Monoclinic Li2MgLa3Pd3Au3 from first principles

Li2MgLa3Pd3Au3 was built from MgLaPdAu (R3m) by replacing 66.7% of the Mg by Li in an ordered pattern.

Method
We optimised the atoms and lattice with plane-wave r2SCAN in our DFT code, keeping the symmetry. For comparison we relaxed it with the hybrid HSE06 (our DFT code) and PBEsol (our DFT code).

Computing times, on virtual CPUs of a shared AMD EPYC server
Method | k-points | One run
r2SCAN (our DFT code) | 7×7×7 | 2.9 min on 2 CPUs
PBEsol (our DFT code) | 7×7×7 | 3.7 min on 1 CPU
r2SCAN+SOC (our DFT code) | 7×7×7 | 2.9 min on 6 CPUs
r2SCAN-L (VASP) | 7×7×7 | not given
HSE06 (our DFT code) | 7×7×7 | 97 s on 16 CPUs
One run is the wall time to compute the 12-atom cell from scratch, at fixed geometry with those k-points, plus any analysis of its bands, orbitals and charges, which differs between methods.

HSE06 tends to make a metal's bands too wide and its moments too large, so a GGA is often nearer to measurement. The density of states is a broadened average over interpolated bands, and can be 20% or more from the value at the Fermi level itself.

Structure
The crystal is monoclinic (Cm). Its primitive cell in fractional coordinates:
a, b, c = 5.592, 7.186, 7.817 Å; α, β, γ = 111.25°, 76.53°, 74.24°
Li 0.9964 0.4988 0.0007
Li 0.6638 0.8315 0.666
Mg 0.3236 0.1614 0.3333
Pd 0.5778 0.7848 0.9971
Pd 0.9027 0.4556 0.3333
Pd 0.2416 0.121 0.6695
La 0.0013 0.0002 0.998
La 0.3363 0.6663 0.3333
La 0.666 0.3356 0.6687
Au 0.4224 0.2115 0.9959
Au 0.7627 0.8741 0.3333
Au 0.085 0.5489 0.6707

Stability
At 0 K, r2SCAN finds no imaginary vibration at the zone centre.

Properties
Property | r2SCAN | HSE06 | PBEsol
Formation energy (eV/atom) | −0.751 | −0.786 | −0.674
Volume per atom (Å³) | 21.82 | 22.00 | 21.10
Bulk modulus (GPa) | n/a | n/a | 74
Density of states within 0.4 eV of E_F (states/eV per atom) | 0.45 | 0.40 | 0.47
Shear modulus (GPa) | n/a | n/a | 28
Debye temperature from elasticity (K) | n/a | n/a | 213

It has no band gap in r2SCAN. It has none in HSE06 either.